Relaxed structures: ZrSe3

In ZrSe3, one Zr atom in 12 was replaced by Mo or W. All runs used one cell of 48 atoms, in which the atoms and the lattice relaxed.

ZrSe3 (P21/m), relaxed in SCAN+rVV10 (VASP):
{"group": "P2_1/m", "cell": {"a": 5.424, "b": 3.763, "c": 9.511, "beta": 97.62}, "sites": [["Se", "2e", 0.0477, 0.75, 0.8258], ["Se", "2e", 0.2631, 0.25, 0.554], ["Se", "2e", 0.386, 0.25, 0.1676], ["Zr", "2e", 0.2136, 0.75, 0.3429]]}

Mo substituting for Zr in ZrSe3 (P21/m), 1 in 12, spin-polarized, relaxed in r2SCAN+rVV10 (our DFT code):
48
Lattice="-4.1596 0 -9.3972 10.7384 0 0.0028 0 -11.2218 0" pbc="T T T"
Se 3.104 -10.299 -7.878
Se 3.104 -6.534 -7.878
Se -2.269 -2.805 -7.856
Se 3.099 -2.805 -7.866
Se 0.757 -10.304 -7.826
Se 0.757 -6.529 -7.826
Se 0.751 -2.805 -7.796
Se 6.122 -2.805 -7.783
Se -2.284 -10.165 -7.744
Se 6.148 -10.167 -7.693
Se -2.284 -6.668 -7.744
Se 6.148 -6.665 -7.693
Zr 1.948 -8.416 -6.249
Zr 1.951 -4.669 -6.194
Zr 7.321 -4.677 -6.163
Zr 1.951 -0.942 -6.194
Zr 7.321 -0.934 -6.163
Mo 7.317 -8.416 -6.095
Se -0.82 -8.416 -5.208
Se 4.708 -8.416 -5.209
Se -0.739 -4.67 -5.2
Se 4.634 -4.67 -5.202
Se -0.739 -0.94 -5.2
Se 4.634 -0.941 -5.202
Se 1.951 -10.25 -4.237
Se 7.319 -10.239 -4.214
Se 1.951 -6.583 -4.237
Se 7.319 -6.594 -4.214
Se 1.95 -2.805 -4.208
Se 7.321 -2.805 -4.195
Zr -0.739 -10.308 -3.192
Zr 4.633 -10.31 -3.193
Zr -0.739 -6.525 -3.192
Zr 4.633 -6.523 -3.193
Zr -0.731 -2.805 -3.166
Zr 4.627 -2.805 -3.169
Se 0.47 -8.416 -1.625
Se 3.481 -8.416 -1.557
Se 5.829 -8.416 -1.615
Se 0.522 -4.686 -1.614
Se 3.389 -4.683 -1.593
Se 5.888 -4.685 -1.628
Se 8.759 -4.686 -1.596
Se 0.522 -0.925 -1.614
Se 3.389 -0.928 -1.593
Se 5.888 -0.926 -1.628
Se 8.759 -0.925 -1.596
Se 8.86 -8.416 -1.535

Mo substituting for Zr in ZrSe3 (P21/m), 1 in 12, spin-polarized, relaxed in rVV10 (our DFT code):
48
Lattice="-4.3478 0 -9.5143 10.9001 0 0.1463 0 -11.3285 0" pbc="T T T"
Se -2.301 -2.832 -7.952
Se 0.728 -10.399 -7.879
Se 3.146 -10.394 -7.905
Se -2.323 -10.268 -7.86
Se -2.323 -6.725 -7.86
Se 0.728 -6.593 -7.879
Se 3.146 -6.599 -7.905
Se 3.15 -2.832 -7.886
Se 0.719 -2.832 -7.85
Se 6.17 -2.832 -7.767
Se 6.204 -10.27 -7.694
Se 6.204 -6.723 -7.694
Zr 1.936 -8.496 -6.28
Zr 1.938 -4.715 -6.229
Zr 1.938 -0.95 -6.229
Mo 7.383 -8.496 -6.057
Zr 7.387 -4.726 -6.131
Zr 7.387 -0.939 -6.131
Se -0.884 -8.496 -5.263
Se 4.718 -8.496 -5.19
Se -0.809 -4.722 -5.25
Se 4.648 -4.721 -5.178
Se -0.809 -0.942 -5.25
Se 4.648 -0.943 -5.178
Se 1.912 -10.351 -4.231
Se 1.912 -6.642 -4.231
Se 1.91 -2.832 -4.199
Se 7.36 -10.337 -4.14
Se 7.36 -6.655 -4.14
Se 7.361 -2.832 -4.117
Zr -0.832 -10.391 -3.206
Zr -0.832 -6.602 -3.206
Zr -0.826 -2.832 -3.2
Zr 4.619 -10.392 -3.135
Zr 4.619 -6.601 -3.135
Zr 4.61 -2.832 -3.128
Se 0.401 -8.496 -1.611
Se 0.407 -4.727 -1.591
Se 0.407 -0.937 -1.591
Se 3.39 -8.496 -1.513
Se 5.842 -8.496 -1.534
Se 3.361 -4.73 -1.511
Se 5.857 -4.724 -1.535
Se 8.81 -4.726 -1.454
Se 3.361 -0.935 -1.511
Se 5.857 -0.94 -1.535
Se 8.81 -0.938 -1.454
Se 8.848 -8.496 -1.43

Mo substituting for Zr in ZrSe3 (P21/m), 1 in 12, spin-polarized, relaxed in SCAN+rVV10 (VASP) (doubtful):
48
Lattice="-4.1265 0 -9.4179 10.6911 0 -0.0141 0 -11.222 0" pbc="T T T"
Se 3.107 -10.3 -7.894
Se 3.107 -6.533 -7.894
Se -2.251 -2.805 -7.871
Se 3.092 -2.805 -7.889
Se 0.746 -10.305 -7.848
Se -2.258 -10.163 -7.751
Se -2.258 -6.67 -7.751
Se 0.746 -6.528 -7.848
Se 0.729 -2.805 -7.805
Se 6.078 -2.805 -7.803
Se 6.115 -10.16 -7.715
Se 6.115 -6.673 -7.715
Zr 1.943 -8.416 -6.276
Zr 1.944 -4.668 -6.219
Zr 7.291 -4.677 -6.199
Zr 1.944 -0.943 -6.219
Zr 7.291 -0.933 -6.199
Mo 7.295 -8.416 -6.123
Se -0.809 -8.416 -5.214
Se 4.697 -8.416 -5.224
Se -0.73 -4.668 -5.208
Se 4.62 -4.668 -5.218
Se -0.73 -0.943 -5.208
Se 4.62 -0.943 -5.218
Se 1.952 -10.249 -4.261
Se 1.952 -6.584 -4.261
Se 7.297 -10.241 -4.245
Se 7.297 -6.592 -4.245
Se 1.95 -2.805 -4.229
Se 7.297 -2.805 -4.225
Zr -0.722 -10.312 -3.194
Zr 4.625 -10.313 -3.204
Zr -0.722 -6.521 -3.194
Zr 4.625 -6.52 -3.204
Zr -0.719 -2.805 -3.164
Zr 4.617 -2.805 -3.175
Se 0.496 -8.416 -1.641
Se 3.472 -8.416 -1.571
Se 5.834 -8.416 -1.642
Se 8.825 -8.416 -1.563
Se 0.551 -4.685 -1.627
Se 3.361 -4.684 -1.619
Se 5.894 -4.685 -1.646
Se 8.708 -4.687 -1.629
Se 0.551 -0.926 -1.627
Se 3.361 -0.927 -1.619
Se 5.894 -0.926 -1.646
Se 8.708 -0.924 -1.629

W substituting for Zr in ZrSe3 (P21/m), 1 in 12, relaxed in r2SCAN+rVV10 (our DFT code) (doubtful: the k-mesh, or the interpolation on it, may be too coarse):
48
Lattice="-4.1222 0 -9.3862 10.6578 0 0.0043 0 -11.1965 0" pbc="T T T"
Se -2.258 -2.799 -7.873
Se 3.062 -2.799 -7.878
Se 0.66 -10.261 -7.8
Se 3.193 -10.26 -7.821
Se 0.66 -6.533 -7.8
Se 3.193 -6.535 -7.821
Se 0.718 -2.799 -7.771
Se 6.05 -2.799 -7.77
Se -2.144 -10.131 -7.708
Se 6.003 -10.132 -7.69
Se -2.144 -6.664 -7.708
Se 6.003 -6.662 -7.69
Zr 1.934 -8.397 -6.294
W 7.261 -8.397 -6.167
Zr 1.931 -4.696 -6.217
Zr 7.261 -4.703 -6.204
Zr 1.931 -0.902 -6.217
Zr 7.261 -0.896 -6.204
Se -0.818 -8.397 -5.202
Se 4.68 -8.397 -5.206
Se -0.75 -4.677 -5.18
Se 4.605 -4.676 -5.186
Se -0.75 -0.921 -5.18
Se 4.605 -0.922 -5.186
Se 1.933 -10.227 -4.236
Se 7.26 -10.159 -4.237
Se 1.933 -6.568 -4.236
Se 7.26 -6.635 -4.237
Se 1.936 -2.799 -4.215
Se 7.267 -2.799 -4.208
Zr -0.727 -10.232 -3.168
Zr 4.59 -10.233 -3.174
Zr -0.727 -6.563 -3.168
Zr 4.59 -6.562 -3.174
Zr -0.73 -2.799 -3.203
Zr 4.596 -2.799 -3.208
Se 0.547 -8.397 -1.597
Se 3.323 -8.397 -1.602
Se 5.863 -8.397 -1.604
Se 8.658 -8.397 -1.586
Se 0.484 -4.668 -1.616
Se 5.819 -4.671 -1.632
Se 0.484 -0.93 -1.616
Se 5.819 -0.927 -1.632
Se 3.472 -4.671 -1.513
Se 8.791 -4.676 -1.508
Se 3.472 -0.927 -1.513
Se 8.791 -0.922 -1.508

W substituting for Zr in ZrSe3 (P21/m), 1 in 12, relaxed in rVV10 (our DFT code) (doubtful: the k-mesh, or the interpolation on it, may be too coarse):
48
Lattice="-4.2598 0 -9.5036 10.821 0 0.089 0 -11.3027 0" pbc="T T T"
Se -2.283 -2.826 -7.975
Se 0.651 -10.36 -7.885
Se 3.235 -10.358 -7.889
Se 0.651 -6.594 -7.885
Se 3.235 -6.596 -7.889
Se 3.12 -2.826 -7.935
Se -2.187 -10.234 -7.824
Se -2.187 -6.72 -7.824
Se 0.694 -2.826 -7.847
Se 6.106 -2.826 -7.803
Se 6.075 -10.237 -7.738
Se 6.075 -6.717 -7.738
Zr 1.939 -8.477 -6.352
Zr 1.935 -4.735 -6.279
Zr 1.935 -0.916 -6.279
W 7.346 -8.477 -6.179
Zr 7.345 -4.741 -6.225
Zr 7.345 -0.91 -6.225
Se -0.855 -8.477 -5.254
Se 4.708 -8.477 -5.215
Se -0.795 -4.718 -5.237
Se 4.638 -4.716 -5.199
Se -0.795 -0.934 -5.237
Se 4.638 -0.936 -5.199
Se 1.922 -10.327 -4.254
Se 1.922 -6.627 -4.254
Se 7.329 -10.269 -4.213
Se 7.329 -6.685 -4.213
Se 1.925 -2.826 -4.229
Se 7.336 -2.826 -4.181
Zr -0.789 -10.333 -3.185
Zr -0.789 -6.621 -3.185
Zr -0.79 -2.826 -3.215
Zr 4.616 -2.826 -3.175
Zr 4.611 -10.334 -3.147
Zr 4.611 -6.62 -3.147
Se 0.495 -8.477 -1.585
Se 3.309 -8.477 -1.566
Se 5.895 -8.477 -1.552
Se 0.452 -4.713 -1.62
Se 5.869 -4.714 -1.594
Se 0.452 -0.938 -1.62
Se 5.869 -0.938 -1.594
Se 8.721 -8.477 -1.513
Se 3.452 -4.718 -1.469
Se 3.452 -0.933 -1.469
Se 8.852 -4.719 -1.429
Se 8.852 -0.932 -1.429

W substituting for Zr in ZrSe3 (P21/m), 1 in 12, relaxed in SCAN+rVV10 (VASP) (doubtful: the k-mesh, or the interpolation on it, may be too coarse):
48
Lattice="-4.1058 0 -9.4132 10.609 0 0.0072 0 -11.1957 0" pbc="T T T"
Se -2.238 -2.799 -7.893
Se 3.057 -2.799 -7.896
Se 0.644 -10.257 -7.817
Se 3.196 -10.257 -7.834
Se 0.644 -6.536 -7.817
Se 3.196 -6.537 -7.834
Se 0.696 -2.799 -7.778
Se 6.003 -2.799 -7.778
Se -2.119 -10.127 -7.72
Se 5.96 -10.129 -7.704
Se -2.119 -6.667 -7.72
Se 5.96 -6.665 -7.704
Zr 1.926 -8.397 -6.317
W 7.226 -8.397 -6.196
Zr 1.921 -4.698 -6.24
Zr 7.226 -4.704 -6.226
Zr 1.921 -0.9 -6.24
Zr 7.226 -0.894 -6.226
Se -0.819 -8.397 -5.211
Se 4.659 -8.397 -5.212
Se -0.747 -4.678 -5.187
Se 4.581 -4.677 -5.19
Se -0.747 -0.92 -5.187
Se 4.581 -0.921 -5.19
Se 1.922 -10.225 -4.254
Se 7.223 -10.155 -4.259
Se 1.922 -6.569 -4.254
Se 7.223 -6.639 -4.259
Se 1.929 -2.799 -4.235
Se 7.234 -2.799 -4.227
Zr -0.728 -10.228 -3.171
Zr 4.568 -10.229 -3.173
Zr -0.728 -6.565 -3.171
Zr 4.568 -6.565 -3.173
Zr -0.726 -2.799 -3.207
Zr 4.577 -2.799 -3.209
Se 0.555 -8.397 -1.609
Se 3.291 -8.397 -1.608
Se 5.849 -8.397 -1.608
Se 8.598 -8.397 -1.592
Se 0.495 -4.669 -1.632
Se 5.806 -4.672 -1.643
Se 0.495 -0.929 -1.632
Se 5.806 -0.926 -1.643
Se 3.444 -4.671 -1.519
Se 8.738 -4.675 -1.516
Se 3.444 -0.927 -1.519
Se 8.738 -0.923 -1.516
